Relaxed structures: In7GaS8

The amount of Si in In7GaS8 was varied, by putting it in place of one In atom (site 5 of 5) in cells of 32 and 16 atoms. In each cell the atoms and the lattice relaxed.

In7GaS8 (Pm), relaxed in PBEsol (GPAW) (doubtful: it relaxed to a cell whose proportions differ from the given one's by over 8%):
{"group": "Pm", "cell": {"a": 4.388, "b": 7.807, "c": 10.535, "beta": 90.11}, "sites": [["Ga", "1b", 0.6437, 0.5, 0.6247], ["In", "1a", 0.3728, 0, 0.3786], ["In", "1a", 0.6178, 0, 0.6178], ["In", "1b", 0.3959, 0.5, 0.3932], ["In", "2c", 0.1191, 0.2533, 0.8781], ["In", "2c", 0.8803, 0.2539, 0.1201], ["S", "1a", 0.4821, 0, 0.8478], ["S", "1a", 0.5138, 0, 0.1489], ["S", "1b", 0.494, 0.5, 0.8397], ["S", "1b", 0.5065, 0.5, 0.1549], ["S", "2c", 0.013, 0.2541, 0.3517], ["S", "2c", 0.9744, 0.2585, 0.6473]]}

In7GaS8 (Pm), relaxed in PBEsol+D3 (SIESTA) (doubtful: it relaxed to a cell whose proportions differ from the given one's by over 8%):
{"group": "Pm", "cell": {"a": 4.244, "b": 7.831, "c": 10.652, "beta": 90.09}, "sites": [["Ga", "1b", 0.6435, 0.5, 0.6252], ["In", "1a", 0.3823, 0, 0.3784], ["In", "1a", 0.6079, 0, 0.6189], ["In", "1b", 0.4071, 0.5, 0.3937], ["In", "2c", 0.1079, 0.2532, 0.8773], ["In", "2c", 0.8898, 0.2541, 0.1206], ["S", "1a", 0.4957, 0, 0.8509], ["S", "1a", 0.4981, 0, 0.1464], ["S", "1b", 0.4911, 0.5, 0.1529], ["S", "1b", 0.5069, 0.5, 0.8404], ["S", "2c", 0.9883, 0.2579, 0.6444], ["S", "2c", 0.9977, 0.2542, 0.3543]]}

Si substituting for In (site 5 of 5) in In7GaS8 (Pm), 7.14% Si, relaxed in r2SCAN (VASP):
32
Lattice="9.3128 0 0.106 4.6564 -7.7622 0.053 4.5294 0 -10.5329" pbc="T T T"
In 9.765 -5.804 -9.226
In 14.421 -1.959 -9.173
In 9.725 -1.943 -9.181
In 14.382 -5.819 -9.128
S 6.678 0 -8.95
S 6.702 -3.9 -8.877
S 11.366 0 -8.902
S 11.359 -3.862 -8.824
S 4.385 -1.965 -6.861
S 9.041 -5.797 -6.808
S 8.967 -1.905 -6.792
S 13.623 -5.857 -6.738
In 12.113 0 -6.489
In 7.388 -3.868 -6.394
In 7.224 0 -6.387
In 12.044 -3.895 -6.341
In 10.986 0 -3.967
Ga 6.368 -3.853 -3.902
Ga 11.024 -3.909 -3.849
Si 6.456 0 -3.686
S 9.506 -2.094 -3.601
S 5.086 -1.769 -3.575
S 9.742 -5.994 -3.522
S 14.163 -5.668 -3.548
S 7.133 -3.925 -1.687
S 2.42 0 -1.657
S 11.79 -3.837 -1.634
S 7.176 0 -1.576
In 8.704 -5.863 -1.156
In 4.112 -5.743 -1.248
In 8.769 -2.019 -1.195
In 4.048 -1.899 -1.209

Si substituting for In (site 5 of 5) in In7GaS8 (Pm), 7.14% Si, relaxed in PBEsol (GPAW) (doubtful: it relaxed to a cell whose proportions differ from the given one's by over 8%):
32
Lattice="8.3209 0 0.0161 4.1604 -7.7516 0.0081 4.1508 0 -10.7243" pbc="T T T"
In 8.729 -5.805 -9.407
In 12.844 -5.812 -9.36
In 8.684 -1.94 -9.368
In 12.889 -1.946 -9.399
S 10.404 0 -9.176
S 6.252 -3.9 -9.111
S 10.413 -3.852 -9.103
S 6.251 0 -9.097
S 8.36 -5.818 -6.897
S 12.446 -5.812 -6.859
S 4.199 -1.934 -6.905
S 8.285 -1.939 -6.868
In 10.81 0 -6.679
In 6.598 -3.901 -6.563
In 10.759 -3.851 -6.555
In 6.552 0 -6.516
In 9.894 0 -4.088
Ga 9.899 -3.916 -4.029
Ga 5.739 -3.836 -4.037
Si 5.729 0 -3.88
S 8.515 -5.971 -3.788
S 12.491 -5.691 -3.825
S 8.33 -2.061 -3.833
S 4.354 -1.78 -3.796
S 6.236 -3.903 -1.726
S 10.396 -3.848 -1.717
S 6.289 0 -1.738
S 2.029 0 -1.622
In 7.895 -5.838 -1.29
In 3.813 -5.748 -1.347
In 7.973 -2.004 -1.339
In 3.735 -1.914 -1.298

Si substituting for In (site 5 of 5) in In7GaS8 (Pm), 14.3% Si, relaxed in r2SCAN (VASP) (doubtful):
16
Lattice="4.1931 0 0.018 0 7.7595 0 0.0415 0 10.9344" pbc="T T T"
In 0.361 1.921 1.371
In 0.361 5.838 1.371
S 2.088 0 1.641
S 2.07 3.88 1.648
S 4.165 1.911 3.919
S 4.165 5.848 3.919
In 2.455 3.88 4.207
In 2.366 0 4.29
Ga 1.715 3.88 6.805
Si 1.54 0 6.956
S 0.254 1.823 7.054
S 0.254 5.937 7.054
S 2.146 0 9.095
S 2.188 3.88 9.097
In 3.874 1.952 9.597
In 3.874 5.807 9.597

Si substituting for In (site 5 of 5) in In7GaS8 (Pm), 14.3% Si, relaxed in PBEsol (GPAW):
16
Lattice="3.9587 0 -0.009 0 7.6642 0 -0.0315 0 11.0198" pbc="T T T"
In 0.13 1.9 1.405
In 0.13 5.764 1.405
S 2.022 0 1.667
S 2.018 3.832 1.662
S 0.047 1.894 3.988
S 0.047 5.771 3.988
In 2.193 3.832 4.244
In 2.142 0 4.31
Ga 1.591 3.832 6.847
Si 1.432 0 6.96
S 0.079 1.812 7.043
S 0.079 5.852 7.043
S 1.961 0 9.126
S 1.981 3.832 9.179
In 3.823 1.936 9.618
In 3.823 5.728 9.618

Si substituting for In (site 5 of 5) in In7GaS8 (Pm), 14.3% Si, relaxed in PBEsol+D3 (SIESTA):
16
Lattice="3.9437 0 -0.0114 0 7.6671 0 -0.0381 0 11.0232" pbc="T T T"
In 0.079 1.904 1.395
In 0.079 5.763 1.395
S 2.01 0 1.644
S 2.009 3.834 1.647
S 0.055 1.897 3.997
S 0.055 5.77 3.997
In 2.123 0 4.317
In 2.154 3.834 4.262
Ga 1.575 3.834 6.862
Si 1.452 0 6.955
S 0.057 1.808 7.028
S 0.057 5.859 7.028
S 1.952 0 9.147
S 1.975 3.834 9.192
In 3.862 1.932 9.625
In 3.862 5.735 9.625
